Relaxed structures: Ga3BAs4

In Ga3BAs4, one As atom in 16 was replaced by C or S. All runs used one cell of 32 atoms, in which the atoms and the lattice relaxed.

Ga3BAs4 (P-43m), relaxed in PBE (GPAW):
{"group": "P-43m", "cell": {"a": 5.532}, "sites": [["As", "4e", 0.273, 0.273, 0.273], ["B", "1b", 0.5, 0.5, 0.5], ["Ga", "3d", 0, 0, 0.5]]}

C substituting for As in Ga3BAs4 (P-43m), 1 in 16, relaxed in PBE (GPAW):
{"group": "R3m", "cell": {"a": 15.486, "c": 9.406}, "sites": [["As", "9b", 0, 0.5, 0.9778], ["As", "9b", 0.0739, 0.1478, 0.6844], ["As", "9b", 0.1797, 0.0899, 0.3316], ["As", "18c", 0.0149, 0.2528, 0.0091], ["B", "3a", 0, 0, 0.8006], ["B", "9b", 0.167, 0.3341, 0.0789], ["C", "3a", 0, 0, 0.9721], ["Ga", "9b", 0.0817, 0.1633, 0.4212], ["Ga", "9b", 0.1411, 0.0705, 0.0651], ["Ga", "18c", 0.0028, 0.2527, 0.7493]]}

S substituting for As in Ga3BAs4 (P-43m), 1 in 16, relaxed in PBE (GPAW):
{"group": "R3m", "cell": {"a": 15.608, "c": 9.651}, "sites": [["As", "9b", 0.0004, 0.5002, 0.9759], ["As", "9b", 0.0755, 0.1511, 0.6752], ["As", "9b", 0.1817, 0.0909, 0.3423], ["As", "18c", 0.016, 0.2567, 0.0068], ["B", "3a", 0, 0, 0.7504], ["B", "9b", 0.0008, 0.5004, 0.7499], ["Ga", "9b", 0.0835, 0.1669, 0.4183], ["Ga", "9b", 0.1662, 0.0831, 0.0855], ["Ga", "18c", 0.0002, 0.2503, 0.7502], ["S", "3a", 0, 0, 0.9667]]}
